Computed properties of Hf4Ta4Ga3Si (P2)

Hf4Ta4Ga3Si was built from HfTaGa (Ima2) by replacing 25% of the Ga by Si in an ordered pattern.

We optimised the atoms and lattice with plane-wave r2SCAN, keeping the symmetry. For comparison we relaxed it with the hybrid HSE06 and the machine-learned potential PET-OMat-S.

Computing times, on virtual CPUs of a shared Intel Xeon server
Method | k-points | One run
r2SCAN | 6×5×5 | 5 min on 1 CPU
r2SCAN+SOC | 6×5×5 | 3.6 min on 4 CPUs
HISS | 6×5×5 | 4.9 min on 16 CPUs
HSE06 | 6×5×5 | 3.5 min on 8 CPUs
PET-OMat-S | n/a | under 1 s on 1 CPU
One run is the wall time to compute the 12-atom cell from scratch, at fixed geometry with those k-points, plus any analysis of its bands, orbitals and charges, which differs between methods.

HSE06 tends to make a metal's bands too wide and its moments too large, so a GGA is often nearer to measurement. The density of states is a broadened average over interpolated bands, and can be 20% or more from the value at the Fermi level itself.

data_Hf4Ta4Ga3Si
_symmetry_space_group_name_H-M 'P2'
_symmetry_Int_Tables_number 3
_cell_length_a 5.147
_cell_length_b 6.432
_cell_length_c 6.433
_cell_angle_alpha 90
_cell_angle_beta 90.15
_cell_angle_gamma 90
loop_
_atom_site_label
_atom_site_fract_x
_atom_site_fract_y
_atom_site_fract_z
Si1 0 0.3498 0
Ga1 0.5 0.8511 0.5
Ga2 0 0.8507 0.5
Ga3 0.5 0.3498 0
Hf1 0.2484 0.4998 0.6558
Hf2 0.7515 0.0026 0.1526
Ta1 0.2463 0.192 0.3402
Ta2 0.2461 0.6866 0.1546

At 0 K, PBEsol in a DFT program finds no imaginary vibration at the zone centre. Its r2SCAN energy of mixing from HfTaGa and HfTaSi in the Ima2 structure is −5 meV/atom.

Property | r2SCAN | HSE06 | PET-OMat-S
Formation energy (eV/atom) | −0.477 | −0.494 | −0.381
Volume per atom (Å³) | 17.75 | 17.86 | 18.09
Bulk modulus (GPa) | 168 | n/a | 150
Density of states within 0.4 eV of E_F (states/eV per atom) | 0.43 | 0.35 | n/a
Shear modulus (GPa) | 113 | n/a | 84

It has no band gap in r2SCAN, and the states at the Fermi level are mainly Ta d and Hf d. It has none in HISS or HSE06 either.